NaNiVO4 (Cmcm)

The starting structure is that of LiFeVO4 (Cmcm), with Fe replaced by Ni, and Li replaced by Na.

Method
VASP relaxed the atoms and the lattice in PBE+U, with PBE PAW potentials (O, Na_pv, V_pv, Ni_pv), a 520 eV cutoff, Gaussian smearing of 0.05 eV, U = 3.25 eV on V d, U = 6.2 eV on Ni d and 4×4×3 k-points along the computed cell's own vectors. r2SCAN was run once at that geometry, with no U, from the same starting spins. The spins are collinear and spin–orbit coupling is left out, so no moment has an orbital part. An atom's moment is the part within a sphere round it, so the atoms' moments needn't add up to the cell's. In a test, such moments on V to Ni lay typically 0.2 to 0.4 μB from measured ordered moments. In a test, a search of spin orders like the one below ended with antiparallel spins for three in four known antiferromagnets, and with parallel ones for seven in eight ferromagnets.

Computing times, on virtual CPUs of a shared server
Method | k-points | Work | Runs | Total CPU time
PBE+U (VASP) | 4×4×3 | 1 cell of 28 atoms, relaxed | 16 | 13 h
r2SCAN (VASP) | 4×4×3 | 1 cell of 28 atoms, fixed geometry | 1 | 82 min
A total includes any relaxation, mostly from another method's geometry, and further runs for band edges, spin states, other properties or references, whose cells and meshes can differ.

The PBE+U formation energy is against the pure elements, each relaxed by the same method but with no U on V or Ni. It includes the fitted corrections of Wang et al. (2021) that the Materials Project uses: −0.687 eV for each O, −1.700 eV for each V and −2.541 eV for each Ni. In a test on known compounds, such values lay typically 0.05 eV per atom from measured enthalpies, and over 0.18 in one case of ten. It doesn't show whether the crystal is stable against other compounds.

Structure
The crystal is orthorhombic (Cmcm). Its 28-atom cell in fractional coordinates:
a, b, c = 5.653, 6.79, 8.857 Å; α, β, γ = 90°, 90°, 90°
O 0.5 0.0523 0.7762
O 0.5 0.4477 0.7762
O 0.5 0.9477 0.2238
O 0.5 0.5523 0.2238
O 0.7439 0.25 0.0394
O 0.7439 0.75 0.9606
O 0.2561 0.25 0.0394
O 0.2561 0.75 0.9606
O 0 0.0523 0.2762
O 0 0.4477 0.2762
O 0 0.9477 0.7238
O 0 0.5523 0.7238
O 0.2439 0.25 0.5394
O 0.2439 0.75 0.4606
O 0.7561 0.25 0.5394
O 0.7561 0.75 0.4606
Na 0.5 0.75 0.683
Na 0.5 0.25 0.317
Na 0 0.75 0.183
Na 0 0.25 0.817
V 0.5 0.25 0.6571
V 0.5 0.75 0.3429
V 0 0.25 0.1571
V 0 0.75 0.8429
Ni 0.5 0 0
Ni 0.5 0.5 0
Ni 0 0 0.5
Ni 0 0.5 0.5

Spin moments in μB, in the same order of atoms:
PBE+U: 0.00 0.00 0.00 0.00 0.00 0.00 0.00 0.00 0.00 0.00 0.00 0.00 0.00 0.00 0.00 0.00 0.00 0.00 0.00 0.00 0.00 0.00 0.00 0.00 1.80 −1.80 −1.80 1.80
r2SCAN: 0.01 −0.01 0.01 −0.01 0.00 0.00 0.00 0.00 −0.01 0.01 −0.01 0.01 0.00 0.00 0.00 0.00 0.00 0.00 0.00 0.00 0.00 0.00 0.00 0.00 1.68 −1.68 −1.68 1.68

Results
Net spin moment of the 28-atom cell: PBE+U gives 0.00 μB, r2SCAN gives 0.00 μB
Formation energy: PBE+U gives −2.031 eV/atom
Volume: PBE+U gives 12.14 Å³ per atom

In PBE+U the state given has antiparallel spins that cancel, and a gap at the computed k-points. Its spins started with sizes of 1 μB on Ni. The cell was doubled to hold this order. The crystal was first relaxed from a start with parallel spins, and two other patterns of signs were then tried at that geometry. The lower lay 2 meV per atom of Ni below the first state, so it was relaxed in its turn and is the one given. The first had parallel spins, with a net moment of 8.00 μB for this cell. So small a difference leaves the true order open. The relaxation kept the symmetry of the atoms and their starting spins. Any distortions of under 0.02 Å were then averaged out.